Relaxed structures: MgZn3O4

In MgZn3O4, every Mg atom was replaced by Ca, Cu or Cd. Each began in the structure of MgZn3O4, and the atoms and the lattice relaxed within its symmetry.

CaZn3O4 (Pm), relaxed in PBE (VASP):
{"group": "Pm", "cell": {"a": 5.392, "b": 3.416, "c": 5.918, "beta": 90.69}, "sites": [["Ca", "1b", 0.5037, 0.5, 0.1644], ["O", "1a", 0.1286, 0, 0.6711], ["O", "1a", 0.6322, 0, 0.3582], ["O", "1b", 0.0802, 0.5, 0.1659], ["O", "1b", 0.6289, 0.5, 0.8072], ["Zn", "1a", 0.5076, 0, 0.6657], ["Zn", "1a", 0.9972, 0, 0.3432], ["Zn", "1b", 0.0003, 0.5, 0.8242]]}
